Relaxed structures: Sc2Ti2Ir3

A uniaxial stress strained Sc2Ti2Ir3 along [1-100]. Positive strain is tensile. Indices refer to the conventional cell of the ordered crystal (R-3m). The atoms and the rest of the lattice relaxed, so that the only stress is the imposed one.

Sc2Ti2Ir3 (R-3m), relaxed in r2SCAN (VASP):
{"group": "R-3m", "cell": {"a": 4.375, "c": 22.212}, "sites": [["Ir", "3a", 0, 0, 0], ["Ir", "6c", 0, 0, 0.2578], ["Sc", "6c", 0, 0, 0.1273], ["Ti", "6c", 0, 0, 0.378]]}

Sc2Ti2Ir3 (R-3m), -1.5% uniaxial strain along [1-100], relaxed in PBEsol (GPAW):
{"group": "C2/m", "cell": {"a": 7.418, "b": 4.369, "c": 7.773, "beta": 108.81}, "sites": [["Ir", "2a", 0, 0, 0], ["Ir", "4i", 0.2431, 0.5, 0.2269], ["Sc", "4i", 0.1292, 0, 0.383], ["Ti", "4i", 0.1213, 0.5, 0.8655]]}

Sc2Ti2Ir3 (R-3m), +1.5% uniaxial strain along [1-100], relaxed in PBEsol (GPAW):
{"group": "C2/m", "cell": {"a": 7.644, "b": 4.327, "c": 7.698, "beta": 109.05}, "sites": [["Ir", "2a", 0, 0, 0], ["Ir", "4i", 0.2414, 0.5, 0.2261], ["Sc", "4i", 0.1263, 0, 0.3829], ["Ti", "4i", 0.1221, 0.5, 0.8648]]}

Sc2Ti2Ir3 (R-3m), +3% uniaxial strain along [1-100], relaxed in PBEsol (GPAW):
{"group": "C2/m", "cell": {"a": 7.757, "b": 4.307, "c": 7.662, "beta": 109.13}, "sites": [["Ir", "2a", 0, 0, 0], ["Ir", "4i", 0.2409, 0.5, 0.2259], ["Sc", "4i", 0.1252, 0, 0.3829], ["Ti", "4i", 0.1224, 0.5, 0.8644]]}

Sc2Ti2Ir3 (R-3m), +3% uniaxial strain along [1-100], relaxed in r2SCAN (VASP):
{"group": "C2/m", "cell": {"a": 7.806, "b": 4.336, "c": 7.746, "beta": 109.03}, "sites": [["Ir", "2a", 0, 0, 0], ["Ir", "4i", 0.2413, 0.5, 0.226], ["Sc", "4i", 0.125, 0, 0.3818], ["Ti", "4i", 0.1225, 0.5, 0.8654]]}

Sc2Ti2Ir3 (R-3m), +3% uniaxial strain along [1-100], other dimensions held, relaxed in PBEsol (GPAW):
{"group": "C2/m", "cell": {"a": 7.756, "b": 4.348, "c": 7.759, "beta": 109.47}, "sites": [["Ir", "2a", 0, 0, 0], ["Ir", "4i", 0.2413, 0.5, 0.2248], ["Sc", "4i", 0.1253, 0, 0.3808], ["Ti", "4i", 0.1227, 0.5, 0.8661]]}
